Relaxed structures: Mo2S3Te

One point defect at a time was put into Mo2S3Te: Mo vacancy (next to 4 S and 2 Te); Mo-on-Te antisite. The perfect cell has 24 atoms. Its lattice was held, and the atoms relaxed.

Mo2S3Te (C2/m), relaxed in r2SCAN+rVV10:
{"group": "C2/m", "cell": {"a": 26.79, "b": 3.261, "c": 5.617, "beta": 99.73}, "sites": [["Mo", "4i", 0.1159, 0, 0.4202], ["Mo", "4i", 0.1159, 0.5, 0.9326], ["S", "4i", 0.0571, 0.5, 0.2136], ["S", "4i", 0.0597, 0, 0.714], ["S", "4i", 0.1736, 0.5, 0.3066], ["Te", "4i", 0.189, 0, 0.8169]]}

A neutral Mo vacancy (next to 4 S and 2 Te) in Mo2S3Te (C2/m), 24-atom cell, relaxed in r2SCAN+rVV10:
23
Lattice="-1.0243 3.2606 5.5223 1.0243 3.2606 -5.5223 -13.3938 1.6303 -0.1808" pbc="T T T"
Te -4.224 3.263 -4.536
S -0.863 3.262 -3.918
Mo -9.738 4.858 -3.412
Mo -2.664 3.26 -2.317
S -11.476 4.779 -1.761
S -4.32 1.628 -1.707
S -4.329 4.89 -1.706
Te -7.918 2.001 -1.352
S -1.299 1.627 -1.155
Te -8.179 4.871 -1.175
S -1.302 4.889 -1.154
Mo -10.3 3.214 -0.582
Mo -3.164 1.631 0.379
Mo -3.165 4.892 0.38
S -12.126 3.249 1.006
Te -5.243 3.263 0.996
S -12.246 6.483 1.129
S -9.181 6.574 1.286
S -9.148 3.269 1.544
S -1.885 3.261 1.608
Mo -10.815 5.004 2.117
Mo -3.687 3.258 3.209
S -12.207 4.612 3.95

A neutral Mo vacancy (next to 4 S and 2 Te) in Mo2S3Te (C2/m), 24-atom cell, relaxed in rVV10:
23
Lattice="-1.0203 3.3082 5.5991 1.0203 3.3082 -5.5991 -13.374 1.6541 -0.1893" pbc="T T T"
Te -4.266 3.313 -4.576
S -0.847 3.311 -3.961
Mo -9.719 4.926 -3.486
Mo -2.664 3.31 -2.331
S -11.476 4.852 -1.813
S -4.336 1.653 -1.709
S -4.347 4.964 -1.709
Te -7.866 2.003 -1.394
S -1.277 1.654 -1.159
Te -8.129 4.969 -1.215
S -1.279 4.962 -1.158
Mo -10.284 3.263 -0.621
Mo -3.162 1.657 0.402
Mo -3.164 4.966 0.402
S -12.129 3.288 0.996
Te -5.279 3.313 1.033
S -12.237 6.569 1.113
S -9.136 6.665 1.301
S -9.111 3.315 1.528
S -1.864 3.312 1.641
Mo -10.804 5.068 2.125
Mo -3.68 3.307 3.271
S -12.207 4.684 3.982

A neutral Mo-on-Te antisite in Mo2S3Te (C2/m), 24-atom cell, spin-polarized, relaxed in r2SCAN+rVV10:
24
Lattice="-1.0243 3.2606 5.5223 1.0243 3.2606 -5.5223 -13.3938 1.6303 -0.1808" pbc="T T T"
S -0.872 3.258 -3.987
Mo -9.648 4.891 -3.309
Mo -2.705 3.257 -2.433
S -4.391 1.62 -1.783
S -4.391 4.895 -1.783
S -11.461 4.889 -1.71
S -1.359 1.631 -1.235
S -1.358 4.884 -1.235
Te -8.102 1.623 -1.082
Te -8.102 4.904 -1.082
Mo -10.175 3.263 -0.474
Mo -10.189 6.524 -0.484
Mo -3.206 1.594 0.327
Mo -3.206 4.922 0.327
Mo -5.278 6.517 0.773
Te -5.337 3.259 0.965
S -12.041 3.264 1.054
S -12.042 6.524 1.054
S -1.948 3.258 1.549
S -9.015 3.263 1.61
S -8.998 6.524 1.595
Mo -10.672 4.896 2.214
Mo -3.745 3.258 3.151
S -12.485 4.899 3.812

A neutral Mo-on-Te antisite in Mo2S3Te (C2/m), 24-atom cell, spin-polarized, relaxed in rVV10:
24
Lattice="-1.0203 3.3082 5.5991 1.0203 3.3082 -5.5991 -13.374 1.6541 -0.1893" pbc="T T T"
Mo -4.318 3.308 -4.463
S -0.854 3.308 -3.998
Mo -9.621 4.958 -3.436
Mo -2.665 3.308 -2.387
S -4.406 1.658 -1.773
S -11.452 4.958 -1.809
S -4.406 4.959 -1.773
S -1.345 1.628 -1.18
Te -8.036 4.97 -1.185
S -1.345 4.988 -1.18
Mo -10.149 3.308 -0.563
Mo -10.158 6.617 -0.572
Mo -3.245 1.606 0.396
Mo -3.245 5.011 0.396
S -12.034 3.309 0.996
Te -5.402 3.309 1.005
S -12.029 6.615 0.993
S -8.972 3.308 1.547
S -8.935 6.617 1.53
S -1.952 3.308 1.594
Mo -10.64 4.966 2.164
Mo -3.752 3.308 3.223
S -12.472 4.966 3.789
Te -9.055 4.954 4.415
